Monoclinic Cs2Co2Ga2O7 from first principles

The starting structure is that of Cs2Sb2Al2O7 (P-3m1), with Sb replaced by Co, and Al replaced by Ga.

VASP relaxed the atoms and the lattice in PBE+U, with PBE PAW potentials (O, Co, Ga_d, Cs_sv), a 520 eV cutoff, Gaussian smearing of 0.05 eV, U = 3.32 eV on Co d and 4×3×2 k-points along the computed cell's own vectors. r2SCAN was run once at that geometry, with no U, from the same starting spins. The spins are collinear and spin–orbit coupling is left out, so no moment has an orbital part. An atom's moment is the part within a sphere round it, so the atoms' moments needn't add up to the cell's. In a test, such moments on V to Ni lay typically 0.2 to 0.4 μB from measured ordered moments. In a test, a search of spin orders like the one below ended with antiparallel spins for three in four known antiferromagnets, and with parallel ones for seven in eight ferromagnets.

Computing times, on virtual CPUs of a shared Intel Xeon server
Method | k-points | Work | Runs | Total CPU time
PBE+U (VASP) | 4×3×2 | 1 cell of 26 atoms, relaxed | 20 | 11 h
r2SCAN (VASP) | 4×3×2 | 1 cell of 26 atoms, fixed geometry | 1 | 2.6 h
A total includes any relaxation, mostly from another method's geometry, and further runs for band edges, spin states, other properties or references, whose cells and meshes can differ.

A machine-learned potential finds that the relaxed structure, once disturbed, distorts and gains about 40 meV per atom or more. The atoms moved far, or the cell changed much in shape, as it relaxed. So its bonds may not be those of the starting structure. The relaxed crystal lies within 0.1 Å of the higher symmetry P-3m1. In a test of crystals so near a higher symmetry, about one in twenty had stopped over 1 meV per atom short of its minimum. The PBE+U formation energy is against the pure elements, each relaxed by the same method but with no U on Co. It includes the fitted corrections of Wang et al. (2021) that the Materials Project uses: −0.687 eV for each O and −1.638 eV for each Co. In a test on known compounds, such values lay typically 0.05 eV per atom from measured enthalpies, and over 0.18 in one case of ten. It doesn't show whether the crystal is stable against other compounds.

The crystal is monoclinic (C2/m). Its 26-atom cell in POSCAR format:
Cs2Co2Ga2O7
1.0
-6.0332 0 0
0 -0.0112 -9.688
0 -10.432 -0.012
O Co Ga Cs
14 4 4 4
Direct
0.7519 0.2607 0.9176
0.2519 0.7393 0.5824
0.2481 0.2607 0.9176
0.7481 0.7393 0.5824
0 0 0
0 0.7396 0.8347
0.5 0.2604 0.6653
0.2519 0.2607 0.4176
0.7519 0.7393 0.0824
0.7481 0.2607 0.4176
0.2481 0.7393 0.0824
0.5 0 0.5
0.5 0.7396 0.3347
0 0.2604 0.1653
0 0.7567 0.6665
0.5 0.2433 0.8335
0.5 0.7567 0.1665
0 0.2433 0.3335
0 0.8165 0
0 0.1835 0
0.5 0.8165 0.5
0.5 0.1835 0.5
0 0.3582 0.6667
0.5 0.6418 0.8333
0.5 0.3582 0.1667
0 0.6418 0.3333

Spin moments in μB, in the same order of atoms:
PBE+U: −0.26 0.26 −0.26 0.26 −0.01 0.25 −0.25 0.26 −0.26 0.26 −0.26 0.01 −0.25 0.25 2.92 −2.92 −2.92 2.92 −0.02 −0.02 0.02 0.02 0.00 0.00 0.00 0.00
r2SCAN: −0.29 0.29 −0.29 0.29 −0.01 0.28 −0.28 0.29 −0.29 0.29 −0.29 0.01 −0.28 0.28 2.88 −2.88 −2.88 2.88 −0.02 −0.02 0.02 0.02 0.00 0.00 0.00 0.00

Property | Method and value
Net spin moment of the 26-atom cell | PBE+U gives 0.00 μB, r2SCAN gives 0.00 μB
Formation energy | PBE+U gives −1.705 eV/atom
Volume | PBE+U gives 23.45 Å³ per atom

In PBE+U the state given has antiparallel spins that cancel, and a gap at the computed k-points. Its spins started with sizes of 4 μB on Co. The cell was doubled to hold this order. The crystal was first relaxed from a start with parallel spins, and two other patterns of signs were then tried at that geometry. The lower lay 25 meV per atom of Co below the first state, so it was relaxed in its turn and is the one given. The first had parallel spins, with a net moment of 16.00 μB for this cell. An order that wasn't tried may lie lower. The same was done from low starting moments on Co, which ended 237 meV per atom higher, with no moment on Co. The relaxation kept the symmetry of the atoms and their starting spins. Any distortions of under 0.02 Å were then averaged out. The crystal started in the space group P-3m1 and ended in C2/m. That change may belong to this one state at 0 K, and need not be seen in a sample.